Relaxed structures: ZrN

In ZrN, one Zr atom in 16 was replaced by Ti, V or W. All runs used one cell of 32 atoms, in which the atoms and the lattice relaxed.

V substituting for Zr in ZrN (Fm-3m), 1 in 16, spin-polarized, relaxed in PBEsol (VASP):
{"group": "Im-3m", "cell": {"a": 9.066}, "sites": [["N", "8c", 0.25, 0.25, 0.25], ["N", "12d", 0, 0.25, 0.5], ["N", "12e", 0, 0, 0.2454], ["V", "2a", 0, 0, 0], ["Zr", "6b", 0, 0, 0.5], ["Zr", "24h", 0, 0.2486, 0.2486]]}

W substituting for Zr in ZrN (Fm-3m), 1 in 16, relaxed in PBEsol (VASP):
{"group": "Im-3m", "cell": {"a": 9.073}, "sites": [["N", "8c", 0.25, 0.25, 0.25], ["N", "12d", 0, 0.25, 0.5], ["N", "12e", 0, 0, 0.2483], ["W", "2a", 0, 0, 0], ["Zr", "6b", 0, 0, 0.5], ["Zr", "24h", 0, 0.2489, 0.2489]]}
